Relaxed structures: BN

Biaxial strain was applied to BN in the (010) plane. Positive strain is tensile. The atoms and the rest of the lattice relaxed, so that the only stress is the imposed one.

BN (Fmm2), -3% biaxial strain in the (010) plane, relaxed in rev-vdW-DF2 (Quantum ESPRESSO):
{"group": "Fmm2", "cell": {"a": 2.438, "b": 6.556, "c": 4.216}, "sites": [["B", "4a", 0, 0, 0.9999], ["N", "4a", 0, 0, 0.3334]]}

BN (Fmm2), -3% biaxial strain in the (010) plane, relaxed in LDA (VASP):
{"group": "Fmm2", "cell": {"a": 2.419, "b": 6.499, "c": 4.182}, "sites": [["B", "4a", 0, 0, 0.0001], ["N", "4a", 0, 0, 0.6666]]}

BN (Fmm2), -1.5% biaxial strain in the (010) plane, relaxed in rev-vdW-DF2 (Quantum ESPRESSO):
{"group": "Fmm2", "cell": {"a": 2.476, "b": 6.566, "c": 4.281}, "sites": [["B", "4a", 0, 0, 0.0001], ["N", "4a", 0, 0, 0.6666]]}

BN (Fmm2), -1.5% biaxial strain in the (010) plane, relaxed in LDA (VASP):
{"group": "Fmm2", "cell": {"a": 2.456, "b": 6.504, "c": 4.247}, "sites": [["B", "4a", 0, 0, 0.0001], ["N", "4a", 0, 0, 0.6666]]}

BN (Fmm2), +1.5% biaxial strain in the (010) plane, relaxed in rev-vdW-DF2 (Quantum ESPRESSO):
{"group": "Fmm2", "cell": {"a": 2.551, "b": 6.582, "c": 4.412}, "sites": [["B", "4a", 0, 0, 0.9999], ["N", "4a", 0, 0, 0.3334]]}

BN (Fmm2), +1.5% biaxial strain in the (010) plane, relaxed in LDA (VASP):
{"group": "Fmm2", "cell": {"a": 2.531, "b": 6.506, "c": 4.376}, "sites": [["B", "4a", 0, 0, 0.0001], ["N", "4a", 0, 0, 0.6666]]}

BN (Fmm2), +3% biaxial strain in the (010) plane, relaxed in rev-vdW-DF2 (Quantum ESPRESSO):
{"group": "Fmm2", "cell": {"a": 2.589, "b": 6.584, "c": 4.477}, "sites": [["B", "4a", 0, 0, 0.9999], ["N", "4a", 0, 0, 0.3334]]}

BN (Fmm2), +3% biaxial strain in the (010) plane, relaxed in LDA (VASP):
{"group": "Fmm2", "cell": {"a": 2.568, "b": 6.503, "c": 4.441}, "sites": [["B", "4a", 0, 0, 0.9999], ["N", "4a", 0, 0, 0.3334]]}

BN (Fmm2), +3% biaxial strain in the (010) plane, other dimensions held, relaxed in rev-vdW-DF2 (Quantum ESPRESSO):
{"group": "Fmm2", "cell": {"a": 2.589, "b": 6.575, "c": 4.477}, "sites": [["B", "4a", 0, 0, 0.9999], ["N", "4a", 0, 0, 0.3334]]}

BN (Fmm2), +3% biaxial strain in the (010) plane, other dimensions held, relaxed in LDA (VASP):
{"group": "Fmm2", "cell": {"a": 2.568, "b": 6.508, "c": 4.441}, "sites": [["B", "4a", 0, 0, 0.9999], ["N", "4a", 0, 0, 0.3334]]}
